Relaxed structures: Sr2CeSnO6

Hydrostatic pressure was applied to Sr2CeSnO6. The atoms and the lattice relaxed at each pressure.

Sr2CeSnO6 (P4/mmm), at 3 GPa, relaxed in PBEsol (GPAW):
{"group": "P4/mmm", "cell": {"a": 5.92, "c": 4.217}, "sites": [["Ce", "1a", 0, 0, 0], ["O", "1b", 0, 0, 0.5], ["O", "1d", 0.5, 0.5, 0.5], ["O", "4j", 0.2596, 0.2596, 0], ["Sn", "1c", 0.5, 0.5, 0], ["Sr", "2e", 0, 0.5, 0.5]]}

Sr2CeSnO6 (P4/mmm), at 6 GPa, relaxed in PBEsol (GPAW):
{"group": "P4/mmm", "cell": {"a": 5.884, "c": 4.188}, "sites": [["Ce", "1a", 0, 0, 0], ["O", "1b", 0, 0, 0.5], ["O", "1d", 0.5, 0.5, 0.5], ["O", "4j", 0.2596, 0.2596, 0], ["Sn", "1c", 0.5, 0.5, 0], ["Sr", "2e", 0, 0.5, 0.5]]}

Sr2CeSnO6 (P4/mmm), at 9 GPa, relaxed in PBEsol (GPAW):
{"group": "P4/mmm", "cell": {"a": 5.851, "c": 4.161}, "sites": [["Ce", "1a", 0, 0, 0], ["O", "1b", 0, 0, 0.5], ["O", "1d", 0.5, 0.5, 0.5], ["O", "4j", 0.2596, 0.2596, 0], ["Sn", "1c", 0.5, 0.5, 0], ["Sr", "2e", 0, 0.5, 0.5]]}
